Relaxed structures: SrCuO2

In SrCuO2, a fraction x of the Sr atoms was replaced by Ba. Every composition used one cell of 16 atoms with 4 of these sites, and the atoms and the lattice relaxed.

SrCuO2 (P21/m), relaxed in PBEsol (VASP):
{"group": "P2_1/m", "cell": {"a": 3.583, "b": 3.911, "c": 8.243, "beta": 102.51}, "sites": [["Cu", "2e", 0.4369, 0.75, 0.8749], ["O", "2e", 0.3197, 0.75, 0.6405], ["O", "2e", 0.4449, 0.25, 0.8907], ["Sr", "2e", 0.1677, 0.75, 0.3349]]}

BaCuO2 (P21/m), relaxed in PBEsol (VASP):
{"group": "P2_1/m", "cell": {"a": 3.925, "b": 4.008, "c": 8.411, "beta": 103.49}, "sites": [["Ba", "2e", 0.1642, 0.25, 0.3282], ["Cu", "2e", 0.4378, 0.25, 0.876], ["O", "2e", 0.3233, 0.25, 0.6467], ["O", "2e", 0.4478, 0.75, 0.8957]]}
